Relaxed structures: MnFePdNi

In MnFePdNi, every Ni atom was replaced by Co or Pt. Each began in the structure of MnFePdNi, and the atoms and the lattice relaxed within its symmetry.

MnFePdCo (P4mm), spin-polarized, relaxed in PBEsol (GPAW):
{"group": "P4mm", "cell": {"a": 2.825, "c": 6.322}, "sites": [["Co", "1b", 0.5, 0.5, 0.2426], ["Fe", "1a", 0, 0, 0.0268], ["Mn", "1a", 0, 0, 0.4767], ["Pd", "1b", 0.5, 0.5, 0.7539]]}

MnFePdPt (Pmm2), held on the lattice of MnFePdNi, spin-polarized, relaxed in PBEsol (GPAW):
{"group": "Pmm2", "cell": {"a": 2.669, "b": 3.544, "c": 5.298}, "sites": [["Fe", "1a", 0, 0, 0], ["Mn", "1a", 0, 0, 0.5001], ["Pd", "1d", 0.5, 0.5, 0.7516], ["Pt", "1d", 0.5, 0.5, 0.2482]]}
